PbBe7S5Se3 (P3m1)

This crystal was built from CdZn7S5Se3 (P3m1; itself made from ZnS by substitution) by replacing Zn by Be, then replacing Cd by Pb.

Method
The geometry is from r2SCAN (our DFT code, 500 eV cutoff) under symmetry constraints. Values from the hybrid HSE06 (our DFT code) follow a separate relaxation.

Computing times, on virtual CPUs of a shared Intel Xeon server
Method | k-points | One run
r2SCAN (our DFT code) | 9×9×1 | 2.8 min on 1 CPU
r2SCAN+SOC (our DFT code) | 9×9×1 | 2.9 min on 2 CPUs
r2SCAN0+SOC (our DFT code) | 4×4×1 | 7.8 min on 8 CPUs
HSE06 (our DFT code) | 4×4×1 | 3.2 min on 1 CPU
One run is the wall time to compute the 16-atom cell from scratch, at fixed geometry with those k-points, plus any analysis of its bands, orbitals and charges, which differs between methods. Semilocal runs correct the energies, forces and stresses of r2SCAN0+SOC (our DFT code) and HSE06 (our DFT code) for a coarse k-mesh, and a single run's time leaves them out.

A machine-learned potential finds that this structure, once disturbed, distorts and gains at least 15 meV per atom. Spin-orbit coupling is left out of the properties listed below, though the crystal holds Pb. The formation energy's elemental references include the S8 molecule. The HSE06 k-mesh is coarse, which can put its gap about 0.1 eV off.

Structure
The crystal is trigonal (P3m1). Its primitive cell in POSCAR format:
PbBe7S5Se3
1.0
1.7873 3.0957 0
-3.5746 0 0
0 0 24.9193
S Be Se Pb
5 7 3 1
Direct
0.3333 0.6667 0.5795
0 0 0.0027
0 0 0.3473
0.6667 0.3333 0.8106
0.3333 0.6667 0.1144
0.6667 0.3333 0.7257
0.6667 0.3333 0.1395
0.3333 0.6667 0.0286
0 0 0.2615
0.6667 0.3333 0.3725
0.3333 0.6667 0.4941
0 0 0.6047
0.6667 0.3333 0.2305
0.6667 0.3333 0.4634
0 0 0.6957
0 0 0.8797

Properties
Band gap (eV): r2SCAN gives 0.00, HSE06 gives 0.29
Formation energy (eV/atom): r2SCAN gives −0.954, HSE06 gives −0.915
Volume per atom (Å³): r2SCAN gives 17.24, HSE06 gives 17.09
Highest TO phonon at Γ (cm⁻¹): r2SCAN gives 602

It has no band gap in r2SCAN. GAM in the program VASP disagrees on the formation energy, giving −0.280 eV/atom. r2SCAN0 typically makes a semiconductor's gap 0.7 eV too wide. The hybrid r2SCAN0+SOC in our DFT code disagrees on the band gap, giving 0.92 eV.

Stability
At 0 K, r2SCAN finds it unstable, with imaginary vibration at the zone centre (down to 39i cm⁻¹).